Relaxed structures: CaCuFeGe2

In CaCuFeGe2, every Cu atom was replaced by Rh or Pt. Each began in the structure of CaCuFeGe2, and the atoms and the lattice relaxed within its symmetry.

CaRhFeGe2 (I-4m2), spin-polarized, relaxed in r2SCAN (VASP) (doubtful):
{"group": "I-4m2", "cell": {"a": 4.066, "c": 10.63}, "sites": [["Ca", "2a", 0, 0, 0], ["Fe", "2d", 0, 0.5, 0.75], ["Ge", "4e", 0, 0, 0.3786], ["Rh", "2c", 0, 0.5, 0.25]]}

CaPtFeGe2 (I-4m2), held on the lattice of CaCuFeGe2, relaxed in PBEsol (GPAW):
{"group": "I-4m2", "cell": {"a": 4.055, "c": 10.236}, "sites": [["Ca", "2a", 0, 0, 0], ["Fe", "2d", 0, 0.5, 0.75], ["Ge", "4e", 0, 0, 0.3766], ["Pt", "2c", 0, 0.5, 0.25]]}

CaPtFeGe2 (I-4m2), held on the lattice of CaCuFeGe2, relaxed in r2SCAN (VASP):
{"group": "I-4m2", "cell": {"a": 4.102, "c": 10.337}, "sites": [["Ca", "2a", 0, 0, 0], ["Fe", "2d", 0, 0.5, 0.75], ["Ge", "4e", 0, 0, 0.3744], ["Pt", "2c", 0, 0.5, 0.25]]}
